Relaxed structures from a DFT study of Sc on C's site in C (Fd-3m)

They can include metastable forms and reference structures, such as a clean host or a free molecule. Learned potentials proposed many of the starting structures, and made any amorphous part.

A periodic cell (C127Sc, charge -2, atomic moments summing to 0.5 μB), relaxed in r2SCAN:
128
Lattice="7.1195 -7.1195 0 7.1195 0 7.1195 0 -7.1195 7.1195" pbc="T T T"
C 4.865 -3.974 1.326
C 3.138 -2.245 1.324
C 1.519 -0.607 1.499
C 6.47 -5.567 1.555
C 7.597 -8.479 2.246
C 3.994 -4.891 2.226
C 2.226 -3.12 2.224
C 5.748 -6.644 2.26
C 6.684 -7.557 3.112
C 4.867 -5.795 3.142
C 8.455 -5.788 3.112
C 3.114 -4.006 3.112
C 6.688 -3.975 3.141
C 1.328 -2.245 3.134
C 4.898 -2.222 3.111
C 3.141 -0.434 3.134
C 7.571 -10.235 4.002
C 5.787 -8.453 4.001
C 9.345 -8.455 4.008
C 4.004 -6.67 4.004
C 7.567 -6.673 4.002
C 2.226 -4.894 3.996
C 5.781 -4.892 4.011
C 4.006 -3.115 4.002
C 6.678 -9.345 4.891
C 4.898 -7.566 4.89
C 8.457 -7.565 4.893
C 3.142 -5.796 4.87
C 6.677 -5.784 4.894
C 10.238 -5.785 4.892
C 1.329 -3.984 4.871
C 4.899 -4.008 4.894
C 8.459 -4.004 4.891
C 6.689 -2.255 4.864
C 3.114 -2.224 4.892
C 4.867 -0.436 4.863
C 7.6 -11.989 5.757
C 5.788 -10.236 5.786
C 9.347 -10.229 5.781
C 4.008 -8.452 5.785
C 7.565 -8.454 5.784
C 11.114 -8.459 5.779
C 5.785 -6.675 5.782
C 9.344 -6.674 5.783
C 2.258 -6.649 5.754
C 4.013 -4.895 5.78
C 7.566 -4.896 5.782
C 5.781 -3.125 5.779
C 1.532 -5.614 6.497
C 6.468 -0.669 6.454
C 6.684 -11.124 6.68
C 4.896 -9.346 6.671
C 8.457 -9.344 6.672
C 3.122 -7.562 6.672
C 6.677 -7.565 6.672
C 10.233 -7.566 6.671
C 4.898 -5.785 6.671
C 8.456 -5.784 6.671
C 12.014 -5.792 6.679
C 3.141 -3.984 6.682
C 6.677 -4.008 6.67
C 10.238 -4.003 6.672
C 4.865 -2.257 6.679
C 8.454 -2.226 6.673
Sc 7.47 -13.784 7.548
C 9.378 -11.988 7.538
C 12.867 -8.495 7.53
C 5.748 -11.976 7.596
C 4.001 -10.231 7.567
C 7.565 -10.234 7.565
C 11.121 -10.237 7.558
C 2.256 -8.479 7.587
C 5.785 -8.455 7.562
C 9.344 -8.455 7.564
C 4.007 -6.675 7.562
C 7.565 -6.675 7.562
C 11.121 -6.676 7.563
C 5.786 -4.895 7.563
C 9.344 -4.894 7.561
C 7.565 -3.116 7.56
C 12.014 -7.559 8.447
C 6.683 -2.226 8.445
C 8.454 -11.124 8.451
C 6.677 -9.342 8.454
C 10.238 -9.347 8.453
C 4.898 -7.565 8.454
C 8.455 -7.566 8.453
C 3.123 -5.788 8.451
C 6.677 -5.785 8.453
C 10.233 -5.783 8.454
C 4.896 -4.004 8.454
C 8.456 -4.006 8.453
C 11.127 -12.017 9.341
C 5.78 -10.225 9.346
C 9.342 -10.235 9.34
C 12.907 -10.234 9.338
C 4.011 -8.455 9.344
C 7.566 -8.454 9.342
C 11.126 -8.453 9.338
C 5.786 -6.675 9.343
C 9.344 -6.676 9.341
C 7.565 -4.896 9.341
C 9.376 -13.82 9.368
C 7.542 -11.978 9.378
C 10.237 -11.125 10.232
C 8.458 -9.346 10.234
C 12.019 -9.343 10.231
C 6.677 -7.566 10.231
C 10.239 -7.565 10.233
C 4.898 -5.784 10.235
C 8.458 -5.785 10.231
C 6.677 -4.005 10.233
C 11.122 -13.8 11.12
C 9.343 -12.015 11.123
C 12.907 -12.016 11.124
C 7.563 -10.235 11.122
C 11.128 -10.235 11.122
C 5.781 -8.458 11.114
C 9.343 -8.455 11.121
C 7.567 -6.677 11.123
C 12.019 -11.127 12.014
C 10.238 -9.344 12.013
C 8.455 -7.563 12.011
C 6.684 -5.794 12.014
C 12.867 -13.827 12.867
C 11.127 -12.017 12.906
C 9.342 -10.234 12.905
C 7.542 -8.491 12.867

A periodic cell (C127Sc, charge +2, atomic moments summing to 0.8 μB), relaxed in r2SCAN:
128
Lattice="7.1195 -7.1195 0 7.1195 0 7.1195 0 -7.1195 7.1195" pbc="T T T"
Sc 7.075 -6.661 0.469
C 4.858 -3.946 1.382
C 3.133 -2.219 1.356
C 1.483 -0.505 1.428
C 6.489 -5.448 1.682
C 7.589 -8.437 2.244
C 2.229 -3.1 2.245
C 5.767 -6.617 2.317
C 3.989 -4.87 2.261
C 3.107 -3.986 3.143
C 1.343 -2.219 3.144
C 4.889 -2.206 3.132
C 3.133 -0.431 3.144
C 6.696 -7.536 3.15
C 8.477 -5.767 3.156
C 4.859 -5.749 3.185
C 6.666 -3.945 3.185
C 7.574 -10.222 4.029
C 5.8 -8.439 4.03
C 9.347 -8.439 4.025
C 4.005 -6.665 4.04
C 7.581 -6.654 4.038
C 2.229 -4.885 4.031
C 4.004 -3.103 4.028
C 5.782 -4.872 4.054
C 6.692 -9.33 4.92
C 4.91 -7.551 4.92
C 8.466 -7.55 4.922
C 3.134 -5.773 4.912
C 6.686 -5.769 4.926
C 10.252 -5.774 4.921
C 1.345 -3.985 4.913
C 4.891 -3.998 4.925
C 8.473 -3.995 4.922
C 6.667 -2.259 4.872
C 3.108 -2.217 4.911
C 4.859 -0.455 4.871
C 7.586 -12.007 5.812
C 5.799 -10.22 5.812
C 9.35 -10.223 5.81
C 11.108 -8.454 5.796
C 4.024 -8.444 5.807
C 7.575 -8.439 5.811
C 2.257 -6.668 5.804
C 5.797 -6.663 5.811
C 9.355 -6.66 5.808
C 4.013 -4.888 5.814
C 7.578 -4.885 5.81
C 5.782 -3.129 5.799
C 6.489 -0.758 6.374
C 1.495 -5.688 6.617
C 6.695 -11.1 6.713
C 4.911 -9.33 6.7
C 8.466 -9.329 6.7
C 3.143 -7.556 6.695
C 10.237 -7.555 6.695
C 6.688 -7.55 6.7
C 4.91 -5.775 6.7
C 8.467 -5.774 6.699
C 12.022 -5.787 6.713
C 3.134 -3.986 6.698
C 6.687 -4.001 6.695
C 10.252 -3.996 6.701
C 4.858 -2.259 6.675
C 8.478 -2.23 6.693
C 12.886 -8.51 7.543
C 9.378 -11.997 7.595
C 5.765 -11.933 7.633
C 4.006 -10.211 7.586
C 7.58 -10.212 7.596
C 11.125 -10.234 7.59
C 2.257 -8.447 7.585
C 5.798 -8.439 7.588
C 9.355 -8.442 7.589
C 4.022 -6.662 7.588
C 7.576 -6.661 7.589
C 11.125 -6.663 7.587
C 5.797 -4.885 7.588
C 9.355 -4.884 7.587
C 7.581 -3.112 7.58
C 8.476 -11.093 8.483
C 6.686 -9.323 8.482
C 10.252 -9.329 8.475
C 4.909 -7.551 8.476
C 8.467 -7.551 8.476
C 12.023 -7.537 8.463
C 3.142 -5.771 8.482
C 6.687 -5.773 8.477
C 10.238 -5.77 8.481
C 4.911 -3.994 8.477
C 8.467 -3.996 8.476
C 6.696 -2.223 8.463
C 9.375 -13.78 9.373
C 11.143 -12.001 9.369
C 7.606 -11.938 9.431
C 5.781 -10.196 9.378
C 9.367 -10.215 9.371
C 12.919 -10.223 9.364
C 4.011 -8.436 9.361
C 7.577 -8.439 9.366
C 11.146 -8.443 9.367
C 5.796 -6.662 9.364
C 9.354 -6.664 9.367
C 7.576 -4.884 9.365
C 6.684 -7.555 10.249
C 10.257 -11.111 10.26
C 8.472 -9.329 10.253
C 12.038 -9.33 10.256
C 10.252 -7.551 10.253
C 4.91 -5.774 10.256
C 8.466 -5.774 10.254
C 6.692 -3.994 10.255
C 11.124 -13.779 11.136
C 12.917 -12.003 11.146
C 7.589 -10.222 11.148
C 11.145 -10.222 11.148
C 5.782 -8.452 11.122
C 9.367 -8.446 11.139
C 7.58 -6.67 11.138
C 9.366 -11.999 11.155
C 12.036 -11.114 12.041
C 10.256 -9.334 12.037
C 8.478 -7.558 12.019
C 6.694 -5.788 12.024
C 12.885 -13.827 12.86
C 11.145 -12.002 12.929
C 9.367 -10.23 12.925
C 7.608 -8.505 12.864

A periodic cell (C127Sc, charge +2, atomic moments summing to 2.5 μB), relaxed in r2SCAN:
128
Lattice="7.1195 -7.1195 0 7.1195 0 7.1195 0 -7.1195 7.1195" pbc="T T T"
C 4.87 -3.959 1.369
C 3.147 -2.237 1.366
C 1.549 -0.619 1.542
C 6.462 -5.517 1.613
C 2.233 -3.11 2.25
C 7.576 -8.461 2.266
C 5.761 -6.646 2.287
C 3.997 -4.878 2.253
C 3.12 -3.992 3.139
C 4.901 -2.21 3.136
C 6.687 -7.544 3.151
C 4.87 -5.761 3.171
C 8.461 -5.77 3.153
C 6.675 -3.956 3.174
C 1.351 -2.235 3.161
C 3.146 -0.44 3.163
C 7.564 -10.222 4.028
C 5.791 -8.442 4.03
C 9.352 -8.443 4.035
C 4.009 -6.669 4.031
C 7.572 -6.66 4.036
C 2.233 -4.881 4.021
C 5.787 -4.878 4.042
C 4.01 -3.102 4.028
C 6.683 -9.33 4.92
C 4.906 -7.552 4.92
C 8.463 -7.552 4.923
C 3.147 -5.764 4.893
C 6.682 -5.772 4.925
C 10.242 -5.773 4.921
C 1.351 -3.97 4.895
C 4.901 -3.994 4.92
C 8.463 -3.995 4.921
C 3.12 -2.213 4.917
C 6.675 -2.249 4.882
C 4.87 -0.444 4.886
C 7.578 -11.982 5.789
C 5.791 -10.22 5.808
C 9.352 -10.214 5.807
C 4.016 -8.444 5.807
C 7.571 -8.441 5.809
C 11.117 -8.447 5.804
C 2.258 -6.664 5.786
C 5.793 -6.663 5.81
C 9.35 -6.661 5.81
C 4.018 -4.882 5.807
C 7.572 -4.885 5.81
C 5.787 -3.117 5.803
C 6.462 -0.69 6.445
C 1.555 -5.582 6.51
C 6.687 -11.099 6.707
C 4.906 -9.33 6.698
C 8.463 -9.327 6.698
C 3.137 -7.551 6.7
C 6.683 -7.552 6.699
C 10.236 -7.553 6.697
C 4.907 -5.772 6.698
C 8.462 -5.774 6.7
C 12.015 -5.78 6.706
C 3.148 -3.966 6.69
C 6.682 -3.999 6.697
C 10.242 -3.995 6.699
C 4.87 -2.245 6.687
C 8.461 -2.228 6.696
Sc 7.435 -13.776 7.582
C 5.76 -11.962 7.604
C 9.379 -11.978 7.59
C 4.008 -10.218 7.582
C 7.573 -10.213 7.591
C 11.128 -10.225 7.594
C 2.257 -8.465 7.585
C 12.879 -8.482 7.572
C 5.793 -8.44 7.588
C 9.35 -8.44 7.589
C 4.019 -6.662 7.588
C 7.57 -6.662 7.588
C 11.124 -6.662 7.588
C 5.793 -4.884 7.588
C 9.35 -4.884 7.587
C 7.572 -3.111 7.585
C 8.461 -11.097 8.48
C 6.682 -9.325 8.479
C 10.242 -9.329 8.478
C 4.907 -7.552 8.478
C 8.462 -7.551 8.476
C 12.014 -7.545 8.47
C 3.137 -5.773 8.476
C 6.683 -5.773 8.477
C 10.236 -5.771 8.479
C 4.905 -3.995 8.478
C 8.463 -3.997 8.478
C 6.686 -2.226 8.47
C 9.376 -13.779 9.389
C 7.57 -11.957 9.413
C 11.136 -12 9.369
C 5.787 -10.207 9.373
C 9.355 -10.217 9.37
C 12.911 -10.224 9.368
C 4.018 -8.442 9.368
C 7.572 -8.44 9.366
C 11.133 -8.442 9.368
C 5.793 -6.662 9.366
C 9.35 -6.663 9.366
C 7.571 -4.884 9.367
C 10.245 -11.112 10.258
C 8.463 -9.329 10.255
C 12.025 -9.331 10.257
C 6.682 -7.553 10.251
C 10.242 -7.552 10.255
C 4.905 -5.772 10.256
C 8.463 -5.773 10.253
C 6.683 -3.994 10.256
C 11.128 -13.775 11.144
C 12.911 -12.002 11.147
C 7.578 -10.222 11.148
C 11.133 -10.222 11.148
C 5.787 -8.447 11.133
C 9.354 -8.445 11.143
C 7.573 -6.665 11.14
C 9.355 -11.999 11.152
C 12.025 -11.113 12.039
C 10.245 -9.332 12.037
C 8.461 -7.554 12.023
C 6.687 -5.781 12.026
C 12.88 -13.799 12.89
C 11.133 -12.002 12.927
C 9.355 -10.227 12.925
C 7.57 -8.487 12.883

A periodic cell (C127Sc, charge +1), relaxed in r2SCAN:
128
Lattice="7.1195 -7.1195 0 7.1195 0 7.1195 0 -7.1195 7.1195" pbc="T T T"
C 4.856 -3.943 1.348
C 3.123 -2.214 1.325
C 1.441 -0.506 1.405
C 6.487 -5.447 1.65
C 7.59 -8.447 2.229
C 3.987 -4.866 2.231
C 2.222 -3.097 2.22
C 5.768 -6.617 2.282
C 6.691 -7.538 3.123
C 8.471 -5.764 3.126
C 3.103 -3.984 3.114
C 1.331 -2.219 3.121
C 4.883 -2.201 3.104
C 3.122 -0.421 3.117
C 4.858 -5.75 3.153
C 6.665 -3.942 3.156
C 7.569 -10.218 4
C 5.791 -8.434 4.003
C 9.342 -8.437 3.999
C 4 -6.658 4.009
C 7.574 -6.651 4.01
C 2.222 -4.879 4.001
C 5.777 -4.868 4.024
C 3.997 -3.098 4
C 6.663 -2.252 4.845
C 4.857 -0.447 4.847
C 6.684 -9.326 4.892
C 4.901 -7.546 4.892
C 8.461 -7.546 4.893
C 3.123 -5.774 4.882
C 6.678 -5.766 4.898
C 10.246 -5.77 4.893
C 1.331 -3.977 4.88
C 4.884 -3.994 4.896
C 8.466 -3.991 4.893
C 3.103 -2.211 4.887
C 7.591 -11.987 5.771
C 5.79 -10.215 5.782
C 9.343 -10.218 5.782
C 4.011 -8.436 5.781
C 7.568 -8.434 5.782
C 11.106 -8.448 5.769
C 5.787 -6.657 5.784
C 9.348 -6.656 5.781
C 2.244 -6.648 5.773
C 4.002 -4.881 5.784
C 7.57 -4.88 5.78
C 5.777 -3.122 5.771
C 6.487 -0.749 6.352
C 1.45 -5.686 6.593
C 6.69 -11.093 6.68
C 4.901 -9.325 6.671
C 8.459 -9.324 6.671
C 3.122 -7.548 6.669
C 6.68 -7.546 6.671
C 10.233 -7.55 6.668
C 4.897 -5.769 6.671
C 8.46 -5.768 6.671
C 12.02 -5.782 6.685
C 3.126 -3.978 6.677
C 6.679 -3.997 6.668
C 10.245 -3.992 6.672
C 4.858 -2.25 6.651
C 8.472 -2.225 6.667
Sc 7.125 -13.77 7.55
C 12.888 -8.5 7.52
C 9.366 -11.987 7.551
C 5.765 -11.933 7.602
C 3.998 -10.207 7.56
C 7.573 -10.207 7.567
C 11.121 -10.225 7.56
C 2.243 -8.446 7.568
C 5.786 -8.433 7.56
C 9.348 -8.437 7.56
C 4.007 -6.657 7.559
C 7.569 -6.657 7.559
C 11.122 -6.657 7.559
C 5.787 -4.881 7.559
C 9.348 -4.879 7.559
C 7.572 -3.108 7.553
C 10.247 -9.322 8.447
C 4.897 -7.545 8.448
C 8.46 -7.546 8.448
C 12.023 -7.533 8.434
C 3.122 -5.767 8.45
C 6.68 -5.769 8.448
C 4.9 -3.991 8.449
C 8.46 -3.991 8.449
C 6.691 -2.221 8.441
C 8.473 -11.09 8.453
C 6.677 -9.318 8.451
C 10.234 -5.764 8.452
C 9.361 -13.786 9.346
C 11.129 -11.999 9.338
C 5.776 -10.192 9.35
C 9.359 -10.209 9.341
C 12.91 -10.22 9.336
C 4.001 -8.432 9.336
C 7.57 -8.435 9.337
C 11.14 -8.434 9.337
C 5.787 -6.657 9.336
C 9.349 -6.658 9.338
C 7.568 -4.88 9.337
C 7.599 -11.934 9.402
C 10.247 -11.106 10.231
C 8.466 -9.323 10.225
C 12.029 -9.325 10.227
C 6.678 -7.549 10.22
C 10.245 -7.545 10.226
C 4.9 -5.768 10.227
C 8.46 -5.769 10.225
C 6.683 -3.989 10.227
C 11.119 -13.777 11.11
C 9.358 -11.996 11.127
C 12.911 -12.001 11.117
C 7.581 -10.215 11.12
C 11.136 -10.218 11.12
C 5.777 -8.446 11.094
C 9.357 -8.438 11.113
C 7.573 -6.664 11.11
C 12.029 -11.111 12.011
C 10.248 -9.328 12.007
C 8.47 -7.55 11.994
C 6.69 -5.778 11.998
C 12.884 -13.82 12.837
C 7.599 -8.501 12.837
C 11.138 -12 12.902
C 9.359 -10.225 12.897

A periodic cell (C127Sc, charge +1, atomic moments summing to 1.7 μB), relaxed in r2SCAN:
128
Lattice="7.1195 -7.1195 0 7.1195 0 7.1195 0 -7.1195 7.1195" pbc="T T T"
C 4.859 -3.952 1.344
C 3.118 -2.212 1.325
C 1.399 -0.49 1.391
C 6.476 -5.543 1.618
C 7.572 -8.443 2.226
C 3.99 -4.874 2.229
C 2.22 -3.095 2.217
C 5.757 -6.649 2.274
C 6.678 -7.55 3.122
C 4.863 -5.767 3.147
C 8.46 -5.769 3.124
C 3.111 -3.981 3.106
C 6.673 -3.954 3.15
C 1.329 -2.212 3.115
C 4.889 -2.203 3.105
C 3.117 -0.423 3.114
C 7.563 -10.21 3.993
C 5.786 -8.44 4.006
C 9.339 -8.434 3.997
C 4.004 -6.663 4.005
C 7.565 -6.659 4.008
C 2.232 -4.874 3.985
C 5.78 -4.875 4.017
C 4.003 -3.096 3.999
C 6.679 -9.329 4.894
C 4.899 -7.551 4.896
C 8.456 -7.548 4.894
C 3.147 -5.763 4.862
C 6.677 -5.769 4.898
C 10.238 -5.773 4.895
C 1.351 -3.954 4.857
C 4.897 -3.989 4.892
C 8.459 -3.993 4.895
C 3.111 -2.203 4.883
C 6.674 -2.247 4.856
C 4.859 -0.441 4.855
C 7.602 -11.957 5.741
C 5.788 -10.222 5.785
C 9.352 -10.202 5.776
C 4.01 -8.442 5.783
C 7.565 -8.437 5.784
C 11.11 -8.447 5.776
C 2.271 -6.661 5.754
C 5.787 -6.66 5.784
C 9.344 -6.66 5.784
C 4.02 -4.875 5.778
C 7.566 -4.882 5.785
C 5.781 -3.114 5.778
C 1.628 -5.541 6.445
C 6.476 -0.716 6.449
C 6.689 -11.099 6.689
C 4.899 -9.33 6.676
C 8.459 -9.323 6.672
C 3.127 -7.554 6.676
C 10.232 -7.552 6.671
C 6.677 -7.549 6.673
C 4.902 -5.771 6.673
C 8.457 -5.771 6.673
C 12.01 -5.785 6.687
C 3.147 -3.959 6.666
C 6.677 -3.995 6.672
C 10.238 -3.993 6.675
C 4.862 -2.244 6.67
C 8.46 -2.222 6.671
Sc 7.309 -13.577 7.357
C 5.745 -11.956 7.609
C 9.39 -11.97 7.565
C 3.995 -10.21 7.563
C 7.57 -10.21 7.569
C 11.123 -10.223 7.565
C 12.876 -8.492 7.551
C 2.228 -8.445 7.57
C 5.787 -8.438 7.562
C 9.346 -8.438 7.564
C 4.011 -6.66 7.562
C 7.566 -6.66 7.562
C 11.12 -6.665 7.568
C 5.787 -4.882 7.563
C 9.344 -4.882 7.562
C 7.565 -3.106 7.561
C 8.455 -11.1 8.456
C 6.676 -9.323 8.456
C 10.238 -9.329 8.453
C 4.898 -7.55 8.452
C 8.457 -7.549 8.452
C 12.015 -7.549 8.45
C 3.128 -5.774 8.456
C 6.677 -5.771 8.451
C 10.232 -5.769 8.454
C 4.899 -3.994 8.454
C 8.456 -3.992 8.45
C 6.678 -2.22 8.452
C 9.348 -13.788 9.346
C 11.13 -12.001 9.345
C 5.779 -10.204 9.35
C 9.35 -10.217 9.346
C 12.906 -10.224 9.342
C 4 -8.435 9.337
C 7.568 -8.439 9.341
C 11.128 -8.442 9.344
C 5.787 -6.66 9.34
C 9.346 -6.662 9.341
C 7.565 -4.881 9.339
C 7.564 -11.959 9.4
C 10.24 -11.112 10.236
C 8.458 -9.33 10.232
C 12.021 -9.332 10.234
C 6.676 -7.553 10.226
C 10.238 -7.551 10.232
C 4.899 -5.773 10.233
C 8.459 -5.77 10.225
C 6.679 -3.992 10.231
C 11.114 -13.781 11.111
C 9.348 -12.001 11.128
C 12.908 -12.002 11.125
C 7.57 -10.221 11.123
C 11.129 -10.222 11.124
C 5.779 -8.447 11.106
C 9.35 -8.444 11.12
C 7.57 -6.666 11.113
C 12.022 -11.115 12.017
C 10.24 -9.334 12.015
C 8.455 -7.554 12.003
C 6.689 -5.786 12.002
C 12.864 -13.827 12.858
C 11.13 -12.003 12.906
C 9.348 -10.226 12.903
C 7.563 -8.498 12.862

A periodic cell (C127Sc, charge -1), relaxed in r2SCAN:
128
Lattice="7.1195 -7.1195 0 7.1195 0 7.1195 0 -7.1195 7.1195" pbc="T T T"
C 4.875 -3.986 1.32
C 3.127 -2.237 1.302
C 1.41 -0.515 1.368
C 6.489 -5.601 1.589
C 7.584 -8.465 2.2
C 4.002 -4.906 2.213
C 2.231 -3.122 2.199
C 5.754 -6.669 2.261
C 6.684 -7.575 3.099
C 4.874 -5.811 3.129
C 8.466 -5.798 3.098
C 3.121 -4.015 3.088
C 6.697 -3.988 3.128
C 1.336 -2.237 3.092
C 4.902 -2.234 3.089
C 3.127 -0.447 3.091
C 7.58 -10.238 3.973
C 5.8 -8.469 3.989
C 9.351 -8.463 3.976
C 4.017 -6.687 3.985
C 7.575 -6.689 3.987
C 2.244 -4.906 3.972
C 5.791 -4.906 3.997
C 4.013 -3.127 3.981
C 3.162 -5.81 4.842
C 1.354 -3.988 4.843
C 6.698 -2.273 4.842
C 4.873 -0.465 4.841
C 6.691 -9.361 4.876
C 4.909 -7.582 4.876
C 8.467 -7.578 4.874
C 6.687 -5.799 4.878
C 10.249 -5.802 4.875
C 4.909 -4.021 4.876
C 8.47 -4.021 4.876
C 3.122 -2.235 4.868
C 7.643 -11.99 5.724
C 2.295 -6.667 5.726
C 5.803 -10.257 5.771
C 9.363 -10.235 5.76
C 4.021 -8.472 5.767
C 7.576 -8.468 5.765
C 11.12 -8.478 5.76
C 5.799 -6.691 5.765
C 9.355 -6.69 5.766
C 4.028 -4.905 5.759
C 7.577 -4.911 5.766
C 5.791 -3.142 5.761
C 1.618 -5.612 6.465
C 6.489 -0.733 6.458
C 3.135 -7.578 6.65
C 6.705 -11.139 6.672
C 4.91 -9.362 6.658
C 8.47 -9.356 6.654
C 6.688 -7.58 6.656
C 10.243 -7.582 6.656
C 4.913 -5.8 6.652
C 8.468 -5.8 6.655
C 12.025 -5.818 6.672
C 3.161 -3.988 6.663
C 6.688 -4.023 6.654
C 10.249 -4.021 6.658
C 4.873 -2.275 6.665
C 8.466 -2.244 6.652
Sc 7.324 -13.575 7.31
C 9.414 -11.992 7.521
C 11.135 -10.251 7.541
C 5.797 -8.469 7.546
C 9.356 -8.47 7.545
C 12.874 -8.527 7.523
C 4.02 -6.688 7.541
C 7.577 -6.69 7.545
C 5.798 -4.912 7.544
C 9.355 -4.911 7.546
C 7.575 -3.131 7.543
C 5.753 -11.99 7.607
C 4.004 -10.239 7.551
C 7.583 -10.248 7.551
C 2.234 -8.465 7.552
C 11.133 -6.695 7.552
C 8.47 -11.141 8.434
C 6.688 -9.356 8.437
C 10.248 -9.362 8.436
C 4.907 -7.577 8.433
C 8.468 -7.581 8.435
C 12.027 -7.581 8.434
C 3.135 -5.796 8.431
C 6.688 -5.8 8.434
C 10.242 -5.8 8.438
C 4.91 -4.021 8.436
C 8.466 -4.019 8.433
C 6.684 -2.244 8.431
C 9.353 -13.816 9.318
C 11.141 -12.032 9.324
C 9.357 -10.251 9.327
C 12.918 -10.253 9.325
C 5.792 -10.236 9.333
C 4.01 -8.465 9.319
C 7.578 -8.471 9.324
C 11.136 -8.471 9.325
C 5.799 -6.691 9.324
C 9.356 -6.692 9.325
C 7.577 -4.911 9.324
C 7.558 -11.991 9.378
C 10.252 -11.142 10.218
C 8.469 -9.362 10.217
C 12.031 -9.361 10.217
C 6.689 -7.584 10.211
C 10.249 -7.581 10.217
C 4.91 -5.802 10.215
C 8.471 -5.8 10.211
C 6.691 -4.021 10.215
C 11.124 -13.813 11.092
C 9.356 -12.032 11.107
C 12.924 -12.036 11.111
C 7.573 -10.252 11.106
C 11.14 -10.252 11.108
C 5.791 -8.477 11.091
C 9.356 -8.47 11.106
C 7.583 -6.697 11.101
C 12.035 -11.148 12.001
C 10.249 -9.363 11.997
C 8.469 -7.58 11.997
C 6.707 -5.818 11.992
C 12.874 -13.872 12.842
C 7.557 -8.523 12.846
C 11.142 -12.036 12.891
C 9.357 -10.254 12.888

A periodic cell (C127Sc, charge +3, atomic moments summing to 1.5 μB), relaxed in r2SCAN:
128
Lattice="7.1195 -7.1195 0 7.1195 0 7.1195 0 -7.1195 7.1195" pbc="T T T"
C 3.129 -2.223 1.342
C 4.854 -3.943 1.354
C 1.515 -0.578 1.479
C 6.489 -5.455 1.642
C 7.566 -8.446 2.228
C 3.988 -4.867 2.23
C 2.222 -3.102 2.22
C 5.768 -6.618 2.278
C 6.685 -7.532 3.129
C 8.461 -5.757 3.135
C 3.107 -3.984 3.113
C 1.345 -2.225 3.127
C 4.885 -2.203 3.105
C 3.128 -0.439 3.125
C 4.856 -5.743 3.154
C 6.657 -3.938 3.159
C 7.559 -10.217 4
C 5.787 -8.437 4.003
C 9.341 -8.437 4.005
C 3.998 -6.663 4.009
C 7.572 -6.651 4.014
C 2.222 -4.877 3.995
C 5.776 -4.868 4.024
C 3.999 -3.097 4
C 6.656 -2.256 4.841
C 4.855 -0.452 4.846
C 6.68 -9.324 4.893
C 4.901 -7.545 4.893
C 8.458 -7.546 4.898
C 3.129 -5.756 4.874
C 6.677 -5.765 4.9
C 10.244 -5.769 4.896
C 1.344 -3.97 4.872
C 4.885 -3.992 4.894
C 8.462 -3.993 4.894
C 3.107 -2.211 4.887
C 7.566 -11.988 5.772
C 5.787 -10.214 5.781
C 9.341 -10.213 5.78
C 4.012 -8.439 5.777
C 7.566 -8.435 5.783
C 11.107 -8.448 5.769
C 2.24 -6.672 5.769
C 5.788 -6.657 5.783
C 9.348 -6.656 5.783
C 4.006 -4.881 5.783
C 7.569 -4.881 5.783
C 5.776 -3.122 5.77
C 6.489 -0.74 6.358
C 1.517 -5.616 6.52
C 4.855 -2.252 6.645
C 6.685 -11.087 6.686
C 4.9 -9.324 6.671
C 8.459 -9.319 6.672
C 10.232 -7.551 6.667
C 3.129 -7.548 6.67
C 6.679 -7.545 6.672
C 4.9 -5.769 6.672
C 8.459 -5.769 6.671
C 12.019 -5.785 6.688
C 3.129 -3.972 6.659
C 6.676 -3.997 6.667
C 10.244 -3.994 6.671
C 8.462 -2.233 6.659
C 12.887 -8.496 7.52
C 2.24 -8.449 7.546
Sc 7.163 -13.775 7.557
C 9.36 -11.985 7.574
C 5.766 -11.937 7.6
C 3.997 -10.207 7.554
C 7.572 -10.202 7.567
C 11.117 -10.227 7.564
C 5.788 -8.434 7.559
C 9.348 -8.434 7.561
C 4.011 -6.658 7.56
C 7.567 -6.657 7.559
C 11.119 -6.658 7.56
C 5.788 -4.881 7.56
C 9.348 -4.881 7.558
C 7.572 -3.112 7.553
C 10.244 -9.321 8.447
C 4.9 -7.546 8.447
C 8.458 -7.545 8.447
C 12.019 -7.53 8.431
C 3.129 -5.767 8.449
C 6.678 -5.769 8.448
C 4.9 -3.991 8.448
C 8.459 -3.995 8.448
C 6.685 -2.227 8.434
C 8.462 -11.081 8.46
C 6.676 -9.317 8.453
C 10.232 -5.764 8.452
C 9.359 -13.762 9.35
C 11.131 -11.995 9.342
C 5.776 -10.193 9.348
C 9.359 -10.205 9.343
C 12.907 -10.22 9.338
C 4.006 -8.433 9.336
C 7.569 -8.433 9.336
C 11.14 -8.434 9.337
C 5.787 -6.657 9.336
C 9.348 -6.658 9.336
C 7.567 -4.88 9.336
C 7.591 -11.928 9.408
C 10.244 -11.104 10.231
C 8.462 -9.323 10.225
C 12.025 -9.325 10.226
C 6.676 -7.55 10.219
C 10.244 -7.544 10.223
C 4.901 -5.769 10.226
C 8.458 -5.769 10.222
C 6.681 -3.991 10.226
C 11.117 -13.771 11.109
C 9.359 -11.994 11.13
C 12.906 -11.997 11.117
C 7.582 -10.217 11.12
C 11.134 -10.216 11.119
C 5.776 -8.446 11.094
C 9.359 -8.44 11.108
C 7.572 -6.664 11.105
C 12.024 -11.109 12.011
C 10.244 -9.329 12.007
C 8.462 -7.558 11.985
C 6.685 -5.783 11.99
C 12.886 -13.816 12.84
C 7.591 -8.506 12.831
C 11.14 -12 12.902
C 9.358 -10.229 12.896
